Relaxed structures: VO2

One point defect at a time was put into VO2: O vacancy (2-fold site); F interstitial. The perfect cell has 24 atoms. Its lattice was held, and the atoms relaxed.

VO2 (Pnma), spin-polarized, relaxed in PBEsol (VASP):
{"group": "Pnma", "cell": {"a": 5.87, "b": 3.796, "c": 8.392}, "sites": [["O", "4c", 0.0022, 0.25, 0.5869], ["O", "4c", 0.2482, 0.25, 0.2496], ["V", "4c", 0.0008, 0.75, 0.6351]]}

A neutral O vacancy (2-fold site) in VO2 (Pnma), 24-atom cell, spin-polarized, relaxed in PBEsol (VASP):
23
Lattice="-5.8695 3.7964 0 5.8695 3.7964 0 0 -3.7964 -8.3923" pbc="T T T"
O -2.964 0.949 -7.64
O 2.72 0.949 -7.568
V 2.857 -0.951 -7.247
V -3.012 -0.947 -7.247
O 1.336 -1.043 -6.362
O 1.336 2.941 -6.362
O -1.601 -0.953 -6.214
O -1.601 2.851 -6.214
V -0.082 -0.954 -5.331
V -0.082 2.853 -5.331
O 0.07 0.949 -5.038
O -0.11 4.746 -4.928
O -0.06 -0.917 -3.447
O -0.06 2.815 -3.447
V 0.253 0.949 -3.183
V 0.048 4.746 -3.082
O 1.642 4.746 -2.322
O 1.666 0.949 -2.147
O -1.251 4.746 -1.918
V -2.792 4.746 -1.09
V 2.84 4.746 -1.041
O -2.772 2.813 -0.724
O 3.098 2.881 -0.724

A neutral F interstitial in VO2 (Pnma), 24-atom cell, spin-polarized, relaxed in PBEsol (VASP):
25
Lattice="-5.8695 3.7964 0 5.8695 3.7964 0 0 -3.7964 -8.3923" pbc="T T T"
O -2.789 0.949 -7.679
O 2.98 0.949 -7.674
V -2.899 -0.98 -7.257
V 2.97 -0.918 -7.257
O -1.431 -0.998 -6.253
O 1.51 -0.966 -6.279
O -1.431 2.896 -6.253
O 1.51 2.864 -6.279
V 0.038 -0.965 -5.284
V 0.038 2.863 -5.284
O 0.001 0.949 -4.866
O 0.058 4.746 -4.831
O 0.09 -0.949 -3.413
O 0.09 2.847 -3.413
V 0.055 0.949 -2.979
V 0.311 4.746 -2.95
O 2.103 4.746 -2.873
O 1.577 0.949 -2.134
O -1.431 4.746 -2.137
O -1.3 0.949 -1.899
V -2.809 4.746 -1.164
V 2.868 4.746 -1.25
F 0.841 4.746 -0.957
O -2.947 2.846 -0.739
O 2.923 2.849 -0.739
